Magnetic moments of ErMn3CoC (P6/mmm)

The starting structure is that of TbCo4B (P6/mmm), with Tb replaced by Er, the Co on one of its sites replaced by Mn, and B replaced by C.

VASP relaxed the atoms and the lattice in PBE, with PBE PAW potentials (C, Mn_pv, Co, Er_3), a 520 eV cutoff, Gaussian smearing of 0.1 eV and 6×6×4 k-points along the computed cell's own vectors. The spins are collinear and spin–orbit coupling is left out, so no moment has an orbital part. An atom's moment is the part within a sphere round it, so the atoms' moments needn't add up to the cell's. In a test, such moments on V to Ni lay typically 0.2 to 0.4 μB from measured ordered moments. In a test, a search of spin orders like the one below ended with antiparallel spins for three in four known antiferromagnets, and with parallel ones for seven in eight ferromagnets.

Computing times, on virtual CPUs of a shared Intel Xeon server
Method | k-points | Work | Runs | Total CPU time
PBE (VASP) | 6×6×4 | 1 cell of 12 atoms, relaxed | 7 | 12 h
A total includes any relaxation, mostly from another method's geometry, and further runs for band edges, spin states, other properties or references, whose cells and meshes can differ.

The 4f electrons of Er are frozen in the core, as in Er³⁺, so no computed moment includes theirs. By Hund's rules the free ion has 9 μB, from spin and orbit together, and a crystal's field can lower that. The PBE formation energy is against the pure elements, each relaxed by the same method, and has no fitted corrections. In a test on known compounds, such values lay typically 0.05 eV per atom from measured enthalpies, and over 0.18 in one case of ten. It doesn't show whether the crystal is stable against other compounds.

Net spin moment of the 12-atom cell, without the 4f electrons of Er: PBE gives 14.16 μB
Formation energy: PBE gives −0.080 eV/atom
Volume: PBE gives 12.76 Å³ per atom

In PBE the state given has parallel spins, and no gap or one of under 0.1 eV. Its spins started with sizes of 4 μB on Mn and 2.5 μB on Co. The crystal was first relaxed from a start with parallel spins, and two other patterns of signs were then tried at that geometry. The first state is the one given. The nearest other had antiparallel spins that cancel, and lay 14 meV per atom of Co or Mn above it. An order that wasn't tried may lie lower. The relaxation kept the symmetry of the atoms and their starting spins. Any distortions of under 0.02 Å were then averaged out.

The crystal is hexagonal, P6/mmm (No. 191), with a = 5.088 Å, c = 6.831 Å. These and the sites are of the conventional cell, and the computed one has 12 atoms.

Element | Site | Position | Spin moment in PBE, without the 4f electrons of Er (μB)
C | 2d | 1/3, 2/3, 1/2 | −0.10
Mn | 6i | 0, 1/2, 0.2960 | 1.95
Co | 2c | 1/3, 2/3, 0 | 1.41
Er | 1a | 0, 0, 0 | −0.26
Er | 1b | 0, 0, 1/2 | −0.10